Relaxed structures: MoSi3C4

A uniaxial stress strained MoSi3C4 along [001]. Positive strain is tensile. Indices refer to the conventional cell of the ordered crystal (Cm). The atoms and the rest of the lattice relaxed, so that the only stress is the imposed one.

MoSi3C4 (Cm), -1% uniaxial strain along [001], relaxed in PBE:
{"group": "Cm", "cell": {"a": 20.853, "b": 3.16, "c": 5.469, "beta": 98.14}, "sites": [["C", "2a", 0.1149, 0.5, 0.9219], ["C", "2a", 0.1317, 0, 0.3673], ["C", "2a", 0.2513, 0.5, 0.2328], ["C", "2a", 0.2553, 0, 0.7203], ["C", "2a", 0.3747, 0, 0.1243], ["C", "2a", 0.3757, 0.5, 0.6209], ["C", "2a", 0.4952, 0.5, 0.0207], ["C", "2a", 0.4984, 0, 0.5236], ["Mo", "2a", 0.105, 0.5, 0.5498], ["Mo", "2a", 0.2123, 0.5, 0.8543], ["Si", "2a", 0.0858, 0, 0.0467], ["Si", "2a", 0.2221, 0, 0.3758], ["Si", "2a", 0.3441, 0.5, 0.2716], ["Si", "2a", 0.3474, 0, 0.7754], ["Si", "2a", 0.4674, 0, 0.1751], ["Si", "2a", 0.4687, 0.5, 0.6696]]}

MoSi3C4 (Cm), -2% uniaxial strain along [001], relaxed in PBE:
{"group": "Cm", "cell": {"a": 20.877, "b": 3.169, "c": 5.414, "beta": 97.83}, "sites": [["C", "2a", 0.1146, 0.5, 0.9223], ["C", "2a", 0.1321, 0, 0.3672], ["C", "2a", 0.2516, 0.5, 0.2329], ["C", "2a", 0.2555, 0, 0.7216], ["C", "2a", 0.3747, 0, 0.1248], ["C", "2a", 0.3757, 0.5, 0.6213], ["C", "2a", 0.4951, 0.5, 0.0215], ["C", "2a", 0.4984, 0, 0.5242], ["Mo", "2a", 0.1049, 0.5, 0.548], ["Mo", "2a", 0.2122, 0.5, 0.8534], ["Si", "2a", 0.0854, 0, 0.0461], ["Si", "2a", 0.2222, 0, 0.3753], ["Si", "2a", 0.3442, 0.5, 0.2714], ["Si", "2a", 0.3475, 0, 0.7752], ["Si", "2a", 0.4673, 0, 0.1753], ["Si", "2a", 0.4687, 0.5, 0.6694]]}

MoSi3C4 (Cm), -3% uniaxial strain along [001], relaxed in PBE:
{"group": "Cm", "cell": {"a": 20.9, "b": 3.179, "c": 5.359, "beta": 97.5}, "sites": [["C", "2a", 0.0017, 0.5, 0.475], ["C", "2a", 0.005, 0, 0.9775], ["C", "2a", 0.1242, 0, 0.3783], ["C", "2a", 0.1252, 0.5, 0.8747], ["C", "2a", 0.2443, 0.5, 0.2768], ["C", "2a", 0.2482, 0, 0.767], ["C", "2a", 0.3675, 0.5, 0.6331], ["C", "2a", 0.3856, 0, 0.0774], ["Mo", "2a", 0.288, 0, 0.1476], ["Mo", "2a", 0.3952, 0, 0.454], ["Si", "2a", 0.0314, 0, 0.3306], ["Si", "2a", 0.0328, 0.5, 0.8245], ["Si", "2a", 0.1525, 0.5, 0.2249], ["Si", "2a", 0.1558, 0, 0.7288], ["Si", "2a", 0.2776, 0.5, 0.6253], ["Si", "2a", 0.4149, 0.5, 0.9544]]}

MoSi3C4 (Cm), -3% uniaxial strain along [001], other dimensions held, relaxed in PBE:
{"group": "Cm", "cell": {"a": 20.814, "b": 3.151, "c": 5.358, "beta": 98.16}, "sites": [["C", "2a", 0.1145, 0.5, 0.9223], ["C", "2a", 0.1326, 0, 0.3669], ["C", "2a", 0.2519, 0.5, 0.2333], ["C", "2a", 0.2558, 0, 0.7227], ["C", "2a", 0.3748, 0, 0.1251], ["C", "2a", 0.3757, 0.5, 0.6215], ["C", "2a", 0.495, 0.5, 0.0227], ["C", "2a", 0.4982, 0, 0.5254], ["Mo", "2a", 0.1042, 0.5, 0.5461], ["Mo", "2a", 0.2121, 0.5, 0.8535], ["Si", "2a", 0.0851, 0, 0.0452], ["Si", "2a", 0.2224, 0, 0.3744], ["Si", "2a", 0.3443, 0.5, 0.2708], ["Si", "2a", 0.3475, 0, 0.7747], ["Si", "2a", 0.4672, 0, 0.1757], ["Si", "2a", 0.4685, 0.5, 0.6697]]}
